Relaxed structures: HfNiGe2Si2

In HfNiGe2Si2, every Hf atom was replaced by Zr or Nb. Each began in the structure of HfNiGe2Si2, and the atoms and the lattice relaxed within its symmetry.

NbNiGe2Si2 (F222), held on the lattice of HfNiGe2Si2, relaxed in PBE (VASP):
{"group": "F222", "cell": {"a": 5.024, "b": 8.165, "c": 9.193}, "sites": [["Ge", "8f", 0, 0.1733, 0], ["Nb", "4d", 0.25, 0.25, 0.75], ["Ni", "4b", 0, 0, 0.5], ["Si", "8i", 0.25, 0.0848, 0.25]]}
